MgNiO2 (P4/mmm)

This crystal was modelled from MgCuO2 (Cmme) by replacing Cu by Ni.

Method
Structure relaxed by r2SCAN in the program VASP. Also run on that structure: the hybrid HSE06 (VASP) and RPA@r2SCAN (VASP). Relaxed separately: PBEsol (GPAW).

Computing times, on virtual CPUs of a shared Intel Xeon server
Method | k-points | One run
r2SCAN (VASP) | 8×8×13 | not given
r2SCAN (GPAW) | 8×8×13 | 7.3 min on 8 CPUs
PBEsol (GPAW) | 8×8×13 | 3.9 min on 8 CPUs
TM (VASP) | 8×8×13 | not given
LAK (VASP) | 8×8×13 | not given
HSE06 (VASP) | 6×6×10 | not given
RPA@r2SCAN (VASP) | n/a | not given
PBEsol+DMFT (w2dynamics) | 14×14×10 | not given
One run is the wall time to compute the 8-atom cell from scratch, at fixed geometry with those k-points, plus any analysis of its bands, orbitals and charges, which differs between methods. HSE06 (VASP) takes its exact exchange from every second k-point along each axis. The RPA's time for a cell covers about twenty starts of its program, on the primitive cell and several k-meshes, which count as one run. DMFT's k-points and times are for primitive cells, which can have fewer atoms, and one run covers its bands and all the iterations of its loop.

The RPA's numerical error is about 5 meV per atom in a crystal with a clear gap and 15 in one without (40 in a magnetic metal), or at times three times that, so it doesn't resolve smaller differences. Its formation energies count from magnetic elements whose own energies can be 0.1 to 0.2 eV per atom off. The density of states is a broadened average over interpolated bands, and can be 20% or more from the value at the Fermi level itself. The spins were started parallel, and another order may lie lower.

Properties
Property | Method and value
Band gap (eV) | r2SCAN gives 0.74, HSE06 gives 3.05, PBEsol gives 0.00
Formation energy (eV/atom) | r2SCAN gives −2.094, RPA@r2SCAN gives −2.069
Spin moment per atom (μB) | r2SCAN gives 0.50, HSE06 gives 0.50, PBEsol gives 0.06
Volume per atom (Å³) | r2SCAN gives 9.18
Density of states within 0.4 eV of E_F (states/eV per atom) | PBEsol gives 0.44

In r2SCAN the valence edge is mainly O p and Ni d; the conduction edge is mainly Ni d. In GPAW, r2SCAN gives a band gap of 1.03 eV. TM in the program VASP disagrees on the density of states within 0.4 eV of E_F, giving 0.10 states/eV per atom. Dynamical mean-field theory (PBEsol+DMFT in w2dynamics; U = 8.9 eV and J = 0.93 eV on Ni d; a static U of 8 eV on O p) describes the paramagnet at 600 K. Such results depend on U and J. The paramagnet is an insulator, but the Monte Carlo doesn't settle the size of its gap. It has unscreened d moments of up to 1.9 μB.

Stability
At 0 K, the machine-learned potential MACE-MPA-0 finds no imaginary vibration in a supercell of 64 atoms.

Structure
The crystal is tetragonal, P4/mmm (No. 123), with a = 2.963 Å, c = 4.182 Å. Its sites are O 1a (0, 0, 0), 1d (1/2, 1/2, 1/2); Mg 1c (1/2, 1/2, 0); Ni 1b (0, 0, 1/2).